Computed properties of BiSb6As (R3m)

BiSb6As was derived from Sb (R-3m) by replacing 25% of the Sb by Bi in an ordered pattern, then replacing 50% of the Bi by As in an ordered pattern.

The geometry is from r2SCAN (VASP, 450 eV cutoff) under symmetry constraints. Values from PBEsol (VASP), the machine-learned potential MACE-MPA-0 and SCAN (VASP) follow a separate relaxation.

Computing times, on virtual CPUs of a shared Intel Xeon server
Method | k-points | One run
r2SCAN (VASP) | 4×4×4 | not given
r2SCAN (GPAW) | 4×4×4 | 2 min on 8 CPUs
PBEsol (VASP) | 4×4×4 | not given
SCAN (VASP) | 4×4×4 | not given
MACE-MPA-0 | n/a | under 1 s on 1 CPU
One run is the wall time to compute the 8-atom cell from scratch, at fixed geometry with those k-points, plus any analysis of its bands, orbitals and charges, which differs between methods.

Trigonal, R3m (No. 160, hexagonal axes), with a = 8.608 Å, c = 11.688 Å
Sb 9b (0.0052, 0.5026, 0.2334), 9b (0.1606, 0.3212, 0.1050)
As 3a (0, 0, 0.2206)
Bi 3a (0, 0, 0.7642)

Bi has 6 Sb at 2.98 to 3.36 Å.

Formation energy (eV/atom): r2SCAN gives 0.017, PBEsol gives 0.022, MACE-MPA-0 gives 0.015, SCAN gives 0.028
Volume per atom (Å³): r2SCAN gives 31.25, PBEsol gives 29.70, MACE-MPA-0 gives 31.92, SCAN gives 30.13
Bulk modulus (GPa): PBEsol gives 47, MACE-MPA-0 gives 33
Shear modulus (GPa): PBEsol gives 26, MACE-MPA-0 gives 13
Debye temperature from elasticity (K): PBEsol gives 204, MACE-MPA-0 gives 145

It has no band gap in r2SCAN.

At 0 K, PBEsol finds no imaginary vibration at the zone centre.